Relaxed structures: WMoO6

Biaxial strain was applied to a sheet of WMoO6 in its plane. Positive strain is tensile. Only the atoms relaxed in the strained cells.

A sheet of WMoO6, +1.5% biaxial strain in its plane, relaxed in PBE (GPAW) (doubtful):
8
Lattice="3.764 0 0 0 3.921 0 0 0 19.3206" pbc="T T F"
O 1.882 1.087 6.519
Mo 1.882 1.251 8.182
O 1.882 2.987 8.391
O 0 0.979 8.696
O 1.882 0.964 10.607
O 0 2.871 10.895
W 0 0.744 11.119
O 0 0.861 12.807

A sheet of WMoO6, +3% biaxial strain in its plane, relaxed in PBE (GPAW) (doubtful):
8
Lattice="3.8197 0 0 0 3.979 0 0 0 19.3206" pbc="T T F"
O 1.91 1.101 6.569
Mo 1.91 1.301 8.229
O 1.91 3.031 8.409
O 0 1.019 8.721
O 1.91 0.958 10.585
O 0 2.915 10.874
W 0 0.72 11.071
O 0 0.874 12.757

A sheet of WMoO6, +4.5% biaxial strain in its plane, relaxed in PBE (GPAW) (doubtful):
8
Lattice="3.8753 0 0 0 4.0369 0 0 0 19.3206" pbc="T T F"
O 1.938 1.112 6.615
Mo 1.938 1.348 8.271
O 1.938 3.072 8.423
O 0 1.061 8.744
O 1.938 0.948 10.564
O 0 2.962 10.856
W 0 0.698 11.029
O 0 0.89 12.713
